Relaxed structures: TiCo

In TiCo, every Ti atom was replaced by Fe or Ta. Each began in the structure of TiCo, and the atoms and the lattice relaxed within its symmetry.

TaCo (P-6m2), spin-polarized, unstable to distortion according to a learned potential, relaxed in PBEsol (VASP):
{"group": "P-6m2", "cell": {"a": 2.822, "c": 4.095}, "sites": [["Co", "1d", "1/3", "2/3", 0.5], ["Ta", "1a", 0, 0, 0]]}

FeCo (P-6m2), held on the lattice of TiCo, spin-polarized, relaxed in PBEsol (VASP):
{"group": "P-6m2", "cell": {"a": 2.821, "c": 3.757}, "sites": [["Co", "1d", "1/3", "2/3", 0.5], ["Fe", "1a", 0, 0, 0]]}
